Computed properties of CoNiB2 (Amm2)

This crystal was built from FeNiB2 (Amm2; itself made from NiB by substitution) by replacing Fe by Co.

Method
The geometry is from PBEsol (VASP, 520 eV cutoff) under symmetry constraints. Values from the machine-learned potential SevenNet-l3i5 follow a separate relaxation.

Computing times, on virtual CPUs of a shared server
Method | k-points | One run
PBEsol (VASP) | 12×13×13 | not given
TPSS (Quantum ESPRESSO) | 12×13×13 | 4.3 min on 6 CPUs
SevenNet-l3i5 | n/a | under 1 s on 1 CPU
One run is the wall time to compute the 4-atom cell from scratch, at fixed geometry with those k-points, plus any analysis of its bands, orbitals and charges, which differs between methods.

The density of states is a broadened average over interpolated bands, and can be 20% or more from the value at the Fermi level itself. The properties listed below are for a state with no moment on Co or Ni. The Fermi velocity is from interpolated bands, which at times puts it 10 to 20% too low.

Properties
Property | PBEsol | SevenNet-l3i5
Formation energy (eV/atom) | −0.376 | −0.312
Volume per atom (Å³) | 7.71 | 7.92
Bulk modulus (GPa) | n/a | 286
Density of states at E_F (states/eV per atom) | 0.51 | n/a
Mean Fermi velocity (10⁵ m/s) | 3.4 | n/a

It has no band gap in PBEsol, and the states at the Fermi level are mainly Co d and Ni d.

Stability
At 0 K, SevenNet-l3i5 finds no imaginary vibration in a supercell of 64 atoms.

Structure
The crystal is orthorhombic (Amm2). Its primitive cell in POSCAR format:
CoNiB2
1.0
-2.9746 0 0
0 1.4367 -3.6067
0 -1.4367 -3.6067
B Co Ni
2 1 1
Direct
0.5 0.5722 0.5722
0 0.4301 0.4301
0 0.1427 0.1427
0.5 0.8551 0.8551